Relaxed structures: Mg3Zn5S5Te3

In Mg3Zn5S5Te3, one Zn atom in 15 (site 5 of 5) was replaced by Ga or Sb. All runs used one cell of 48 atoms, in which the atoms and the lattice relaxed.

Mg3Zn5S5Te3 (P3m1), relaxed in r2SCAN+D4:
{"group": "P3m1", "cell": {"a": 4.065, "c": 26.681}, "sites": [["Mg", "1b", "1/3", "2/3", 0.253], ["Mg", "1c", "2/3", "1/3", 0.3727], ["Mg", "1c", "2/3", "1/3", 0.883], ["S", "1b", "1/3", "2/3", 0.114], ["S", "1b", "1/3", "2/3", 0.3445], ["S", "1b", "1/3", "2/3", 0.5767], ["S", "1c", "2/3", "1/3", 0.2258], ["S", "1c", "2/3", "1/3", 0.4644], ["Te", "1b", "1/3", "2/3", 0.8358], ["Te", "1c", "2/3", "1/3", 0.6997], ["Te", "1c", "2/3", "1/3", 0.9872], ["Zn", "1b", "1/3", "2/3", 0.0269], ["Zn", "1b", "1/3", "2/3", 0.4892], ["Zn", "1b", "1/3", "2/3", 0.7381], ["Zn", "1c", "2/3", "1/3", 0.1384], ["Zn", "1c", "2/3", "1/3", 0.6006]]}

Mg3Zn5S5Te3 (P3m1), relaxed in HSE06:
{"group": "P3m1", "cell": {"a": 4.098, "c": 26.84}, "sites": [["Mg", "1b", "1/3", "2/3", 0.7468], ["Mg", "1c", "2/3", "1/3", 0.117], ["Mg", "1c", "2/3", "1/3", 0.6279], ["S", "1b", "1/3", "2/3", 0.4236], ["S", "1b", "1/3", "2/3", 0.6556], ["S", "1b", "1/3", "2/3", 0.8858], ["S", "1c", "2/3", "1/3", 0.5364], ["S", "1c", "2/3", "1/3", 0.7736], ["Te", "1b", "1/3", "2/3", 0.1635], ["Te", "1c", "2/3", "1/3", 0.0129], ["Te", "1c", "2/3", "1/3", 0.3001], ["Zn", "1b", "1/3", "2/3", 0.2617], ["Zn", "1b", "1/3", "2/3", 0.5114], ["Zn", "1b", "1/3", "2/3", 0.9732], ["Zn", "1c", "2/3", "1/3", 0.3995], ["Zn", "1c", "2/3", "1/3", 0.8611]]}

Mg3Zn5S5Te3 (P3m1), relaxed in HISS:
{"group": "P3m1", "cell": {"a": 4.077, "c": 26.738}, "sites": [["Mg", "1b", "1/3", "2/3", 0.2531], ["Mg", "1c", "2/3", "1/3", 0.3725], ["Mg", "1c", "2/3", "1/3", 0.8829], ["S", "1b", "1/3", "2/3", 0.114], ["S", "1b", "1/3", "2/3", 0.3444], ["S", "1b", "1/3", "2/3", 0.5766], ["S", "1c", "2/3", "1/3", 0.2259], ["S", "1c", "2/3", "1/3", 0.4641], ["Te", "1b", "1/3", "2/3", 0.8361], ["Te", "1c", "2/3", "1/3", 0.6999], ["Te", "1c", "2/3", "1/3", 0.9873], ["Zn", "1b", "1/3", "2/3", 0.0268], ["Zn", "1b", "1/3", "2/3", 0.489], ["Zn", "1b", "1/3", "2/3", 0.7381], ["Zn", "1c", "2/3", "1/3", 0.1387], ["Zn", "1c", "2/3", "1/3", 0.6007]]}

Ga substituting for Zn (site 5 of 5) in Mg3Zn5S5Te3 (P3m1), 1 in 15, spin-polarized, relaxed in r2SCAN:
{"group": "P31m", "cell": {"a": 7.061, "c": 26.983}, "sites": [["Ga", "1a", 0, 0, 0.7452], ["Mg", "1a", 0, 0, 0.2533], ["Mg", "2b", "1/3", "2/3", 0.2528], ["Mg", "3c", 0, 0.6488, 0.8857], ["Mg", "3c", 0, 0.6665, 0.3717], ["S", "1a", 0, 0, 0.1136], ["S", "1a", 0, 0, 0.3441], ["S", "1a", 0, 0, 0.5746], ["S", "2b", "1/3", "2/3", 0.1157], ["S", "2b", "1/3", "2/3", 0.3438], ["S", "2b", "1/3", "2/3", 0.5745], ["S", "3c", 0, 0.6667, 0.463], ["S", "3c", 0, 0.6674, 0.2261], ["Te", "1a", 0, 0, 0.8501], ["Te", "2b", "1/3", "2/3", 0.8334], ["Te", "3c", 0, 0.6626, 0.9892], ["Te", "3c", 0, 0.6692, 0.697], ["Zn", "1a", 0, 0, 0.0265], ["Zn", "1a", 0, 0, 0.4875], ["Zn", "2b", "1/3", "2/3", 0.0297], ["Zn", "2b", "1/3", "2/3", 0.4874], ["Zn", "2b", "1/3", "2/3", 0.736], ["Zn", "3c", 0, 0.6663, 0.5976], ["Zn", "3c", 0, 0.6683, 0.1393]]}

Ga substituting for Zn (site 5 of 5) in Mg3Zn5S5Te3 (P3m1), 1 in 15, spin-polarized, relaxed in PBEsol:
{"group": "P31m", "cell": {"a": 7.026, "c": 26.756}, "sites": [["Ga", "1a", 0, 0, 0.7367], ["Mg", "1a", 0, 0, 0.2531], ["Mg", "2b", "1/3", "2/3", 0.253], ["Mg", "3c", 0, 0.6655, 0.8856], ["Mg", "3c", 0, 0.6667, 0.3726], ["S", "1a", 0, 0, 0.1147], ["S", "1a", 0, 0, 0.3446], ["S", "1a", 0, 0, 0.5761], ["S", "2b", "1/3", "2/3", 0.1152], ["S", "2b", "1/3", "2/3", 0.3446], ["S", "2b", "1/3", "2/3", 0.5756], ["S", "3c", 0, 0.6668, 0.2259], ["S", "3c", 0, 0.6669, 0.4646], ["Te", "1a", 0, 0, 0.837], ["Te", "2b", "1/3", "2/3", 0.8361], ["Te", "3c", 0, 0.6585, 0.697], ["Te", "3c", 0, 0.6657, 0.989], ["Zn", "1a", 0, 0, 0.0283], ["Zn", "1a", 0, 0, 0.4879], ["Zn", "2b", "1/3", "2/3", 0.0291], ["Zn", "2b", "1/3", "2/3", 0.4874], ["Zn", "2b", "1/3", "2/3", 0.7396], ["Zn", "3c", 0, 0.6657, 0.5966], ["Zn", "3c", 0, 0.6671, 0.1388]]}

Ga substituting for Zn (site 5 of 5) in Mg3Zn5S5Te3 (P3m1), 1 in 15, spin-polarized, relaxed in r2SCAN+D4:
{"group": "P31m", "cell": {"a": 7.031, "c": 26.883}, "sites": [["Ga", "1a", 0, 0, 0.7457], ["Mg", "1a", 0, 0, 0.2535], ["Mg", "2b", "1/3", "2/3", 0.2529], ["Mg", "3c", 0, 0.6472, 0.8857], ["Mg", "3c", 0, 0.6664, 0.3718], ["S", "1a", 0, 0, 0.1135], ["S", "1a", 0, 0, 0.3443], ["S", "1a", 0, 0, 0.5746], ["S", "2b", "1/3", "2/3", 0.1158], ["S", "2b", "1/3", "2/3", 0.3439], ["S", "2b", "1/3", "2/3", 0.5747], ["S", "3c", 0, 0.6666, 0.4631], ["S", "3c", 0, 0.6675, 0.2261], ["Te", "1a", 0, 0, 0.8506], ["Te", "2b", "1/3", "2/3", 0.8329], ["Te", "3c", 0, 0.6624, 0.9891], ["Te", "3c", 0, 0.6702, 0.6968], ["Zn", "1a", 0, 0, 0.0264], ["Zn", "1a", 0, 0, 0.4874], ["Zn", "2b", "1/3", "2/3", 0.0298], ["Zn", "2b", "1/3", "2/3", 0.4874], ["Zn", "2b", "1/3", "2/3", 0.7356], ["Zn", "3c", 0, 0.6666, 0.5975], ["Zn", "3c", 0, 0.6685, 0.1392]]}

Ga substituting for Zn (site 5 of 5) in Mg3Zn5S5Te3 (P3m1), 1 in 15, spin-polarized, relaxed in HISS:
{"group": "P31m", "cell": {"a": 7.046, "c": 26.965}, "sites": [["Ga", "1a", 0, 0, 0.7455], ["Mg", "1a", 0, 0, 0.2535], ["Mg", "2b", "1/3", "2/3", 0.2529], ["Mg", "3c", 0, 0.6479, 0.8857], ["Mg", "3c", 0, 0.6664, 0.3715], ["S", "1a", 0, 0, 0.1136], ["S", "1a", 0, 0, 0.3441], ["S", "1a", 0, 0, 0.5743], ["S", "2b", "1/3", "2/3", 0.116], ["S", "2b", "1/3", "2/3", 0.3437], ["S", "2b", "1/3", "2/3", 0.5741], ["S", "3c", 0, 0.6667, 0.4626], ["S", "3c", 0, 0.6675, 0.2263], ["Te", "1a", 0, 0, 0.8518], ["Te", "2b", "1/3", "2/3", 0.8333], ["Te", "3c", 0, 0.6619, 0.9893], ["Te", "3c", 0, 0.6698, 0.6968], ["Zn", "1a", 0, 0, 0.026], ["Zn", "1a", 0, 0, 0.4873], ["Zn", "2b", "1/3", "2/3", 0.0298], ["Zn", "2b", "1/3", "2/3", 0.4872], ["Zn", "2b", "1/3", "2/3", 0.7356], ["Zn", "3c", 0, 0.6662, 0.5979], ["Zn", "3c", 0, 0.6686, 0.1396]]}

Sb substituting for Zn (site 5 of 5) in Mg3Zn5S5Te3 (P3m1), 1 in 15, spin-polarized, relaxed in r2SCAN:
{"group": "P31m", "cell": {"a": 7.032, "c": 27.262}, "sites": [["Mg", "1a", 0, 0, 0.2537], ["Mg", "2b", "1/3", "2/3", 0.2525], ["Mg", "3c", 0, 0.6236, 0.8873], ["Mg", "3c", 0, 0.666, 0.3708], ["S", "1a", 0, 0, 0.1126], ["S", "1a", 0, 0, 0.3435], ["S", "1a", 0, 0, 0.5717], ["S", "2b", "1/3", "2/3", 0.1175], ["S", "2b", "1/3", "2/3", 0.3426], ["S", "2b", "1/3", "2/3", 0.5717], ["S", "3c", 0, 0.6664, 0.4611], ["S", "3c", 0, 0.6685, 0.2259], ["Sb", "1a", 0, 0, 0.7647], ["Te", "1a", 0, 0, 0.8747], ["Te", "2b", "1/3", "2/3", 0.8294], ["Te", "3c", 0, 0.6561, 0.9909], ["Te", "3c", 0, 0.6748, 0.6934], ["Zn", "1a", 0, 0, 0.0249], ["Zn", "1a", 0, 0, 0.4856], ["Zn", "2b", "1/3", "2/3", 0.0328], ["Zn", "2b", "1/3", "2/3", 0.4855], ["Zn", "2b", "1/3", "2/3", 0.7304], ["Zn", "3c", 0, 0.6662, 0.5951], ["Zn", "3c", 0, 0.6708, 0.14]]}

Sb substituting for Zn (site 5 of 5) in Mg3Zn5S5Te3 (P3m1), 1 in 15, spin-polarized, relaxed in PBEsol:
{"group": "P31m", "cell": {"a": 6.968, "c": 27.152}, "sites": [["Mg", "1a", 0, 0, 0.254], ["Mg", "2b", "1/3", "2/3", 0.2522], ["Mg", "3c", 0, 0.6157, 0.8869], ["Mg", "3c", 0, 0.6655, 0.3715], ["S", "1a", 0, 0, 0.1115], ["S", "1a", 0, 0, 0.344], ["S", "1a", 0, 0, 0.5718], ["S", "2b", "1/3", "2/3", 0.1174], ["S", "2b", "1/3", "2/3", 0.3426], ["S", "2b", "1/3", "2/3", 0.5728], ["S", "3c", 0, 0.666, 0.4622], ["S", "3c", 0, 0.669, 0.2251], ["Sb", "1a", 0, 0, 0.7686], ["Te", "1a", 0, 0, 0.8775], ["Te", "2b", "1/3", "2/3", 0.8265], ["Te", "3c", 0, 0.6549, 0.9902], ["Te", "3c", 0, 0.6834, 0.6937], ["Zn", "1a", 0, 0, 0.0242], ["Zn", "1a", 0, 0, 0.4858], ["Zn", "2b", "1/3", "2/3", 0.033], ["Zn", "2b", "1/3", "2/3", 0.4865], ["Zn", "2b", "1/3", "2/3", 0.7282], ["Zn", "3c", 0, 0.6676, 0.5956], ["Zn", "3c", 0, 0.6716, 0.1393]]}

Sb substituting for Zn (site 5 of 5) in Mg3Zn5S5Te3 (P3m1), 1 in 15, spin-polarized, relaxed in r2SCAN+D4:
{"group": "P31m", "cell": {"a": 7.0, "c": 27.17}, "sites": [["Mg", "1a", 0, 0, 0.2539], ["Mg", "2b", "1/3", "2/3", 0.2525], ["Mg", "3c", 0, 0.6219, 0.8872], ["Mg", "3c", 0, 0.6659, 0.3709], ["S", "1a", 0, 0, 0.1124], ["S", "1a", 0, 0, 0.3437], ["S", "1a", 0, 0, 0.5716], ["S", "2b", "1/3", "2/3", 0.1177], ["S", "2b", "1/3", "2/3", 0.3427], ["S", "2b", "1/3", "2/3", 0.5719], ["S", "3c", 0, 0.6663, 0.4612], ["S", "3c", 0, 0.6686, 0.2259], ["Sb", "1a", 0, 0, 0.7657], ["Te", "1a", 0, 0, 0.8756], ["Te", "2b", "1/3", "2/3", 0.8289], ["Te", "3c", 0, 0.6556, 0.9907], ["Te", "3c", 0, 0.6766, 0.6933], ["Zn", "1a", 0, 0, 0.0247], ["Zn", "1a", 0, 0, 0.4855], ["Zn", "2b", "1/3", "2/3", 0.033], ["Zn", "2b", "1/3", "2/3", 0.4856], ["Zn", "2b", "1/3", "2/3", 0.73], ["Zn", "3c", 0, 0.6665, 0.5952], ["Zn", "3c", 0, 0.6711, 0.1399]]}
